Relaxed structures: Hf2TiGeO8

In Hf2TiGeO8, one Ti atom in 4 was replaced by Zr, Nb or In. All runs used one cell of 48 atoms, in which the atoms and the lattice relaxed.

Hf2TiGeO8 (Pmmm), relaxed in HSE06:
{"group": "Pmmm", "cell": {"a": 3.073, "b": 6.555, "c": 6.662}, "sites": [["Ge", "1e", 0, 0.5, 0], ["Hf", "1b", 0.5, 0, 0], ["Hf", "1h", 0.5, 0.5, 0.5], ["O", "2m", 0, 0.2105, 0], ["O", "2n", 0, 0.2947, 0.5], ["O", "2s", 0.5, 0, 0.3135], ["O", "2t", 0.5, 0.5, 0.1827], ["Ti", "1c", 0, 0, 0.5]]}

Hf2TiGeO8 (Pmmm), relaxed in CAM-B3LYP:
{"group": "Pmmm", "cell": {"a": 3.077, "b": 6.556, "c": 6.667}, "sites": [["Ge", "1e", 0, 0.5, 0], ["Hf", "1b", 0.5, 0, 0], ["Hf", "1h", 0.5, 0.5, 0.5], ["O", "2m", 0, 0.2109, 0], ["O", "2n", 0, 0.2944, 0.5], ["O", "2s", 0.5, 0, 0.3136], ["O", "2t", 0.5, 0.5, 0.1825], ["Ti", "1c", 0, 0, 0.5]]}

Zr substituting for Ti in Hf2TiGeO8 (Pmmm), 1 in 4, relaxed in r2SCAN:
{"group": "Fmmm", "cell": {"a": 12.371, "b": 13.199, "c": 13.376}, "sites": [["Ge", "8c", 0, 0.25, 0.25], ["Ge", "8f", 0.25, 0.25, 0.25], ["Hf", "16n", 0.1256, 0, 0.2514], ["Hf", "16o", 0.1257, 0.2464, 0.5], ["O", "8h", 0, 0.1457, 0.5], ["O", "8h", 0, 0.1546, 0], ["O", "16k", 0.25, 0.1057, 0.25], ["O", "16m", 0, 0.1045, 0.2474], ["O", "16n", 0.1236, 0, 0.4064], ["O", "16n", 0.1339, 0, 0.0963], ["O", "16o", 0.248, 0.1478, 0], ["O", "32p", 0.1247, 0.2485, 0.3416], ["Ti", "4b", 0, 0, 0.5], ["Ti", "8g", 0.2476, 0, 0.5], ["Zr", "4a", 0, 0, 0]]}

Zr substituting for Ti in Hf2TiGeO8 (Pmmm), 1 in 4, relaxed in PBEsol:
{"group": "Fmmm", "cell": {"a": 12.343, "b": 13.209, "c": 13.365}, "sites": [["Ge", "8c", 0, 0.25, 0.25], ["Ge", "8f", 0.25, 0.25, 0.25], ["Hf", "16n", 0.1256, 0, 0.2514], ["Hf", "16o", 0.1257, 0.2464, 0.5], ["O", "8h", 0, 0.1457, 0.5], ["O", "8h", 0, 0.1544, 0], ["O", "16k", 0.25, 0.1051, 0.25], ["O", "16m", 0, 0.1041, 0.2474], ["O", "16n", 0.1236, 0, 0.4065], ["O", "16n", 0.1339, 0, 0.0961], ["O", "16o", 0.2479, 0.1479, 0], ["O", "32p", 0.1247, 0.2485, 0.342], ["Ti", "4b", 0, 0, 0.5], ["Ti", "8g", 0.2476, 0, 0.5], ["Zr", "4a", 0, 0, 0]]}

Zr substituting for Ti in Hf2TiGeO8 (Pmmm), 1 in 4, relaxed in HSE06:
{"group": "Fmmm", "cell": {"a": 12.365, "b": 13.177, "c": 13.365}, "sites": [["Ge", "8c", 0, 0.25, 0.25], ["Ge", "8f", 0.25, 0.25, 0.25], ["Hf", "16n", 0.1256, 0, 0.2515], ["Hf", "16o", 0.1257, 0.2464, 0.5], ["O", "8h", 0, 0.1455, 0.5], ["O", "8h", 0, 0.1545, 0], ["O", "16k", 0.25, 0.1056, 0.25], ["O", "16m", 0, 0.1045, 0.2473], ["O", "16n", 0.1236, 0, 0.4069], ["O", "16n", 0.1339, 0, 0.0958], ["O", "16o", 0.248, 0.1477, 0], ["O", "32p", 0.1246, 0.2485, 0.3412], ["Ti", "4b", 0, 0, 0.5], ["Ti", "8g", 0.2479, 0, 0.5], ["Zr", "4a", 0, 0, 0]]}

Zr substituting for Ti in Hf2TiGeO8 (Pmmm), 1 in 4, relaxed in CAM-B3LYP:
{"group": "Fmmm", "cell": {"a": 12.382, "b": 13.181, "c": 13.376}, "sites": [["Ge", "8c", 0, 0.25, 0.25], ["Ge", "8f", 0.25, 0.25, 0.25], ["Hf", "16n", 0.1257, 0, 0.2516], ["Hf", "16o", 0.1257, 0.2464, 0.5], ["O", "8h", 0, 0.1454, 0.5], ["O", "8h", 0, 0.1546, 0], ["O", "16k", 0.25, 0.1059, 0.25], ["O", "16m", 0, 0.1046, 0.2474], ["O", "16n", 0.1236, 0, 0.407], ["O", "16n", 0.1341, 0, 0.0958], ["O", "16o", 0.2481, 0.1476, 0], ["O", "32p", 0.1246, 0.2485, 0.3411], ["Ti", "4b", 0, 0, 0.5], ["Ti", "8g", 0.2479, 0, 0.5], ["Zr", "4a", 0, 0, 0]]}

Nb substituting for Ti in Hf2TiGeO8 (Pmmm), 1 in 4, spin-polarized, relaxed in PBEsol:
{"group": "Fmmm", "cell": {"a": 12.313, "b": 13.193, "c": 13.367}, "sites": [["Ge", "8c", 0, 0.25, 0.25], ["Ge", "8f", 0.25, 0.25, 0.25], ["Hf", "16n", 0.1251, 0, 0.2513], ["Hf", "16o", 0.1259, 0.2466, 0.5], ["Nb", "4a", 0, 0, 0], ["O", "8h", 0, 0.1466, 0.5], ["O", "8h", 0, 0.1502, 0], ["O", "16k", 0.25, 0.1046, 0.25], ["O", "16m", 0, 0.1045, 0.25], ["O", "16n", 0.1246, 0, 0.0948], ["O", "16n", 0.1254, 0, 0.4065], ["O", "16o", 0.2477, 0.1475, 0], ["O", "32p", 0.1249, 0.2495, 0.3424], ["Ti", "4b", 0, 0, 0.5], ["Ti", "8g", 0.2453, 0, 0.5]]}

Nb substituting for Ti in Hf2TiGeO8 (Pmmm), 1 in 4, spin-polarized, relaxed in r2SCAN (second run):
{"group": "Fmmm", "cell": {"a": 12.355, "b": 13.168, "c": 13.399}, "sites": [["Ge", "8c", 0, 0.25, 0.25], ["Ge", "8f", 0.25, 0.25, 0.25], ["Hf", "16n", 0.1252, 0, 0.2502], ["Hf", "16o", 0.1259, 0.2468, 0.5], ["Nb", "4a", 0, 0, 0], ["O", "8h", 0, 0.1471, 0.5], ["O", "8h", 0, 0.1505, 0], ["O", "16k", 0.25, 0.1054, 0.25], ["O", "16m", 0, 0.1052, 0.2507], ["O", "16n", 0.1228, 0, 0.095], ["O", "16n", 0.1291, 0, 0.4043], ["O", "16o", 0.2477, 0.1477, 0], ["O", "32p", 0.1249, 0.2498, 0.3419], ["Ti", "4b", 0, 0, 0.5], ["Ti", "8g", 0.2414, 0, 0.5]]}

In substituting for Ti in Hf2TiGeO8 (Pmmm), 1 in 4, relaxed in r2SCAN:
{"group": "Fmmm", "cell": {"a": 12.39, "b": 13.202, "c": 13.394}, "sites": [["Ge", "8c", 0, 0.25, 0.25], ["Ge", "8f", 0.25, 0.25, 0.25], ["Hf", "16n", 0.1256, 0, 0.2507], ["Hf", "16o", 0.1252, 0.2482, 0.5], ["In", "4a", 0, 0, 0], ["O", "8h", 0, 0.1464, 0.5], ["O", "8h", 0, 0.1551, 0], ["O", "16k", 0.25, 0.1067, 0.25], ["O", "16m", 0, 0.105, 0.2469], ["O", "16n", 0.1224, 0, 0.4059], ["O", "16n", 0.1396, 0, 0.0987], ["O", "16o", 0.2489, 0.1483, 0], ["O", "32p", 0.1247, 0.2484, 0.3412], ["Ti", "4b", 0, 0, 0.5], ["Ti", "8g", 0.2487, 0, 0.5]]}

In substituting for Ti in Hf2TiGeO8 (Pmmm), 1 in 4, relaxed in PBEsol:
{"group": "Fmmm", "cell": {"a": 12.366, "b": 13.214, "c": 13.387}, "sites": [["Ge", "8c", 0, 0.25, 0.25], ["Ge", "8f", 0.25, 0.25, 0.25], ["Hf", "16n", 0.1255, 0, 0.2508], ["Hf", "16o", 0.1253, 0.248, 0.5], ["In", "4a", 0, 0, 0], ["O", "8h", 0, 0.1464, 0.5], ["O", "8h", 0, 0.1552, 0], ["O", "16k", 0.25, 0.1061, 0.25], ["O", "16m", 0, 0.1045, 0.2468], ["O", "16n", 0.1224, 0, 0.4061], ["O", "16n", 0.1402, 0, 0.0988], ["O", "16o", 0.2487, 0.1483, 0], ["O", "32p", 0.1247, 0.2483, 0.3417], ["Ti", "4b", 0, 0, 0.5], ["Ti", "8g", 0.2484, 0, 0.5]]}
